Relaxed structures: TaRhP

In TaRhP, one P atom in 8 was replaced by S, As or Sb. All runs used one cell of 24 atoms, in which the atoms and the lattice relaxed.

TaRhP (Pnma), relaxed in HSEsol:
{"group": "Pnma", "cell": {"a": 6.275, "b": 3.697, "c": 7.073}, "sites": [["P", "4c", 0.2352, 0.75, 0.3733], ["Rh", "4c", 0.1499, 0.25, 0.5612], ["Ta", "4c", 0.0304, 0.25, 0.1668]]}

TaRhP (Pnma), relaxed in HSE06:
{"group": "Pnma", "cell": {"a": 6.326, "b": 3.713, "c": 7.114}, "sites": [["P", "4c", 0.235, 0.75, 0.373], ["Rh", "4c", 0.1506, 0.25, 0.5612], ["Ta", "4c", 0.0304, 0.25, 0.1663]]}

S substituting for P in TaRhP (Pnma), 1 in 8, relaxed in r2SCAN:
24
Lattice="-6.2741 3.7523 0.0169 6.2741 3.7523 -0.0169 0.0197 -3.7523 -7.209" pbc="T T T"
Rh 4.091 0.938 -6.881
Rh -2.169 0.938 -6.6
P -4.535 0.938 -6.298
P 1.625 0.938 -6.287
Ta -0.121 -1.027 -6.04
Ta -0.121 2.903 -6.04
Ta 2.91 -0.72 -4.804
Ta 2.91 2.596 -4.804
P 4.907 0.938 -4.622
S -1.625 0.938 -4.413
Rh 0.695 0.938 -4.091
Rh 1.085 4.69 -4.091
Rh -0.928 -1.042 -3.084
Rh -0.928 2.918 -3.084
P -4.803 2.82 -2.682
P 1.471 2.808 -2.699
Ta 3.264 0.938 -2.454
Ta -2.895 0.938 -2.404
Ta 0.212 0.938 -1.218
Ta 0.217 4.69 -1.159
P -1.633 2.85 -0.882
P 4.641 2.779 -0.898
Rh -4.017 2.832 -0.486
Rh 2.257 2.797 -0.503

S substituting for P in TaRhP (Pnma), 1 in 8, relaxed in PBEsol:
24
Lattice="-6.204 3.7611 0.0096 6.204 3.7611 -0.0096 0.0112 -3.7611 -7.1608" pbc="T T T"
Rh 4.034 0.94 -6.814
Rh -2.168 0.94 -6.568
P -4.522 0.94 -6.277
P 1.597 0.94 -6.259
Ta -0.14 -1.01 -5.975
Ta -0.14 2.891 -5.975
Ta 2.884 -0.747 -4.781
Ta 2.884 2.628 -4.781
P 4.837 0.94 -4.562
S -1.613 0.94 -4.387
Rh 0.703 0.94 -4.067
Rh 1.052 4.701 -4.063
Rh -0.912 -1.027 -3.082
Rh -0.912 2.907 -3.082
P -4.74 2.828 -2.673
P 1.464 2.813 -2.683
Ta -2.87 0.94 -2.381
Ta 3.243 0.94 -2.409
Ta 0.206 0.94 -1.233
Ta 0.205 4.701 -1.17
P 4.597 2.789 -0.882
P -1.607 2.853 -0.872
Rh -3.973 2.834 -0.477
Rh 2.231 2.807 -0.486

S substituting for P in TaRhP (Pnma), 1 in 8, relaxed in HSEsol:
24
Lattice="-6.231 3.7195 0.0204 6.231 3.7195 -0.0204 0.0238 -3.7195 -7.1027" pbc="T T T"
Rh 4.082 0.93 -6.778
Rh -2.162 0.93 -6.495
P -4.512 0.93 -6.206
P 1.623 0.93 -6.205
Ta -0.119 -1.002 -5.943
Ta -0.119 2.861 -5.943
Ta 2.892 -0.719 -4.748
Ta 2.892 2.579 -4.748
P 4.877 0.93 -4.545
S -1.592 0.93 -4.336
Rh 0.709 0.93 -4.019
Rh 1.079 4.649 -4.025
Rh -0.938 -1.013 -3.072
Rh -0.938 2.872 -3.072
P 1.459 2.782 -2.658
P -4.772 2.797 -2.638
Ta -2.88 0.93 -2.365
Ta 3.248 0.93 -2.397
Ta 0.22 0.93 -1.208
Ta 0.205 4.649 -1.159
P -1.618 2.82 -0.869
P 4.613 2.759 -0.89
Rh -3.981 2.797 -0.456
Rh 2.25 2.782 -0.476

S substituting for P in TaRhP (Pnma), 1 in 8, relaxed in HSE06:
24
Lattice="-6.2739 3.7402 0.0222 6.2739 3.7402 -0.0222 0.0259 -3.7402 -7.1527" pbc="T T T"
Rh 4.116 0.935 -6.832
Rh -2.173 0.935 -6.536
P -4.536 0.935 -6.249
P 1.636 0.935 -6.243
Ta -0.115 -1.009 -5.991
Ta -0.115 2.879 -5.991
Ta 2.91 -0.714 -4.78
Ta 2.91 2.584 -4.78
P 4.913 0.935 -4.585
S -1.607 0.935 -4.366
Rh 1.093 4.675 -4.06
Rh 0.703 0.935 -4.047
Rh -0.944 -1.028 -3.083
Rh -0.944 2.898 -3.083
P -4.805 2.811 -2.656
P 1.469 2.799 -2.678
Ta -2.896 0.935 -2.383
Ta 3.265 0.935 -2.42
Ta 0.222 0.935 -1.213
Ta 0.209 4.675 -1.159
P -1.629 2.838 -0.874
P 4.645 2.773 -0.896
Rh -4.009 2.814 -0.464
Rh 2.265 2.796 -0.486

As substituting for P in TaRhP (Pnma), 1 in 8, relaxed in r2SCAN:
24
Lattice="-6.3402 3.7342 0.0069 6.3402 3.7342 -0.0069 0.008 -3.7342 -7.2163" pbc="T T T"
Rh 4.107 0.934 -6.869
Rh -2.23 0.934 -6.793
P -4.604 0.934 -6.3
P 1.625 0.934 -6.291
Ta -0.169 -1.015 -6.031
Ta -0.169 2.882 -6.031
Ta 2.961 2.624 -4.814
Ta -3.379 2.977 -4.807
P 4.936 0.934 -4.597
As -1.576 0.934 -4.497
Rh 1.088 4.668 -4.091
Rh 0.849 0.934 -4.03
Rh -0.945 -1.024 -3.091
Rh -0.945 2.891 -3.091
P -4.856 2.799 -2.685
P 1.485 2.803 -2.692
Ta -2.986 0.934 -2.351
Ta 3.315 0.934 -2.443
Ta 0.192 0.934 -1.203
Ta 0.233 4.668 -1.174
P -1.653 2.815 -0.898
P 4.688 2.786 -0.905
Rh -4.106 2.815 -0.454
Rh 2.234 2.786 -0.46

As substituting for P in TaRhP (Pnma), 1 in 8, relaxed in PBEsol:
24
Lattice="-6.2696 3.7426 0.0056 6.2696 3.7426 -0.0056 0.0064 -3.7426 -7.1772" pbc="T T T"
Rh -2.223 0.936 -6.763
Rh 4.069 0.936 -6.808
P -4.579 0.936 -6.277
P 1.611 0.936 -6.266
Ta -0.17 -0.991 -5.982
Ta -0.17 2.862 -5.982
Ta 2.928 2.654 -4.804
Ta -3.342 2.959 -4.798
As -1.563 0.936 -4.472
P 4.865 0.936 -4.548
Rh 1.048 4.678 -4.066
Rh 0.857 0.936 -4.004
Rh -0.925 -1.013 -3.087
Rh -0.925 2.884 -3.087
P -4.791 2.805 -2.679
P 1.479 2.809 -2.684
Ta 3.294 0.936 -2.406
Ta -2.955 0.936 -2.327
Ta 0.193 0.936 -1.212
Ta 0.217 4.678 -1.183
P -1.631 2.817 -0.888
P 4.639 2.797 -0.894
Rh -4.058 2.814 -0.452
Rh 2.211 2.8 -0.457

As substituting for P in TaRhP (Pnma), 1 in 8, relaxed in HSEsol:
24
Lattice="-6.2972 3.6976 -0.0161 6.2972 3.6976 0.0161 -0.0181 -3.6976 -7.1286" pbc="T T T"
Rh 3.989 0.924 -6.779
Rh -2.213 0.924 -6.738
P -4.579 0.924 -6.224
P 1.564 0.924 -6.246
Ta -0.22 -1.06 -5.941
Ta -0.22 2.909 -5.941
Ta 2.955 2.645 -4.733
Ta -3.342 2.901 -4.749
As -1.536 0.924 -4.463
P 4.869 0.924 -4.509
Rh 0.872 0.924 -4.035
Rh 1.071 4.622 -4.008
Rh -0.945 -0.999 -3.061
Rh -0.945 2.848 -3.061
P -4.835 2.779 -2.666
P 1.462 2.767 -2.65
Ta 3.278 0.924 -2.4
Ta -2.969 0.924 -2.339
Ta 0.184 0.924 -1.195
Ta 0.23 4.622 -1.182
P -1.651 2.777 -0.89
P 4.646 2.769 -0.874
Rh 2.207 2.747 -0.421
Rh -4.09 2.8 -0.437

As substituting for P in TaRhP (Pnma), 1 in 8, relaxed in HSE06:
24
Lattice="-6.3405 3.7186 -0.0218 6.3405 3.7186 0.0218 -0.0247 -3.7186 -7.1781" pbc="T T T"
Rh -2.228 0.93 -6.791
Rh 3.991 0.93 -6.826
P -4.617 0.93 -6.268
P 1.565 0.93 -6.293
Ta -0.236 -1.078 -5.983
Ta -0.236 2.937 -5.983
Ta 2.981 2.668 -4.755
Ta -3.36 2.909 -4.776
As -1.537 0.93 -4.499
P 4.895 0.93 -4.537
Rh 0.886 0.93 -4.081
Rh 1.079 4.648 -4.035
Rh -0.953 -1.007 -3.072
Rh -0.953 2.867 -3.072
P -4.872 2.797 -2.688
P 1.469 2.781 -2.666
Ta -2.989 0.93 -2.362
Ta 3.293 0.93 -2.421
Ta 0.182 0.93 -1.202
Ta 0.236 4.648 -1.19
P -1.664 2.791 -0.896
P 4.677 2.787 -0.874
Rh -4.123 2.821 -0.444
Rh 2.218 2.757 -0.422

Sb substituting for P in TaRhP (Pnma), 1 in 8, relaxed in r2SCAN:
24
Lattice="-6.3942 3.7459 0.0305 6.3942 3.7459 -0.0305 0.035 -3.7459 -7.2965" pbc="T T T"
Rh -2.235 0.936 -6.972
Rh 4.171 0.936 -6.971
P -4.59 0.936 -6.35
P 1.629 0.936 -6.345
Ta -0.118 -1.051 -6.127
Ta -0.118 2.924 -6.127
Ta 2.961 -0.681 -4.908
Ta 2.961 2.554 -4.908
P 5.004 0.936 -4.691
Sb -1.595 0.936 -4.548
Rh 1.142 4.682 -4.16
Rh 0.892 0.936 -3.981
Rh 5.468 2.652 -3.113
Rh -0.926 2.967 -3.083
P -4.881 2.791 -2.7
P 1.513 2.828 -2.73
Ta 3.353 0.936 -2.482
Ta -3.052 0.936 -2.277
Ta 0.184 0.936 -1.202
Ta 0.261 4.682 -1.163
P -1.65 2.813 -0.903
P 4.744 2.806 -0.933
Rh -4.151 2.832 -0.459
Rh 2.243 2.787 -0.489

Sb substituting for P in TaRhP (Pnma), 1 in 8, relaxed in PBEsol:
24
Lattice="-6.3256 3.7497 0.0292 6.3256 3.7497 -0.0292 0.0334 -3.7497 -7.259" pbc="T T T"
Rh -2.223 0.937 -6.94
Rh 4.141 0.937 -6.92
P -4.559 0.937 -6.326
P 1.609 0.937 -6.325
Ta -0.116 -1.032 -6.078
Ta -0.116 2.906 -6.078
Ta 2.925 -0.692 -4.9
Ta 2.925 2.567 -4.9
P 4.941 0.937 -4.645
Sb -1.595 0.937 -4.524
Rh 1.108 4.687 -4.132
Rh 0.887 0.937 -3.962
Rh 5.415 2.667 -3.108
Rh -0.91 2.957 -3.079
P -4.823 2.796 -2.691
P 1.503 2.829 -2.72
Ta 3.325 0.937 -2.45
Ta -3.021 0.937 -2.254
Ta 0.191 0.937 -1.212
Ta 0.247 4.687 -1.174
P -1.627 2.813 -0.893
P 4.698 2.812 -0.922
Rh -4.1 2.826 -0.453
Rh 2.226 2.798 -0.482

Sb substituting for P in TaRhP (Pnma), 1 in 8, relaxed in HSEsol:
24
Lattice="-6.3448 3.7114 0.0221 6.3448 3.7114 -0.0221 0.0257 -3.7114 -7.2033" pbc="T T T"
Rh -2.228 0.928 -6.886
Rh 4.119 0.928 -6.89
P -4.561 0.928 -6.275
P 1.603 0.928 -6.279
Ta -0.137 -1.056 -6.034
Ta -0.137 2.912 -6.034
Ta 2.944 -0.685 -4.844
Ta 2.944 2.541 -4.844
P 4.959 0.928 -4.614
Sb -1.578 0.928 -4.495
Rh 1.137 4.639 -4.096
Rh 0.889 0.928 -3.957
Rh 5.415 2.637 -3.077
Rh -0.93 2.93 -3.055
P -4.854 2.769 -2.668
P 1.491 2.798 -2.69
Ta 3.314 0.928 -2.434
Ta -3.028 0.928 -2.255
Ta 0.189 0.928 -1.203
Ta 0.256 4.639 -1.165
P -1.633 2.789 -0.89
P 4.711 2.778 -0.912
Rh 2.229 2.766 -0.454
Rh -4.116 2.801 -0.432

Sb substituting for P in TaRhP (Pnma), 1 in 8, relaxed in HSE06:
24
Lattice="-6.3965 3.729 0.0249 6.3965 3.729 -0.0249 0.029 -3.729 -7.2517" pbc="T T T"
Rh -2.238 0.932 -6.932
Rh 4.159 0.932 -6.944
P -4.593 0.932 -6.316
P 1.617 0.932 -6.314
Ta -0.133 -1.064 -6.08
Ta -0.133 2.928 -6.08
Ta 2.968 -0.682 -4.875
Ta 2.968 2.547 -4.875
P 5 0.932 -4.655
Sb -1.589 0.932 -4.523
Rh 1.153 4.661 -4.13
Rh 0.894 0.932 -3.977
Rh 5.457 2.644 -3.096
Rh -0.939 2.949 -3.071
P -4.891 2.78 -2.683
P 1.506 2.813 -2.708
Ta 3.339 0.932 -2.455
Ta -3.053 0.932 -2.27
Ta 0.189 0.932 -1.207
Ta 0.262 4.661 -1.167
P -1.645 2.802 -0.896
P 4.752 2.791 -0.921
Rh 2.243 2.777 -0.46
Rh -4.153 2.816 -0.435
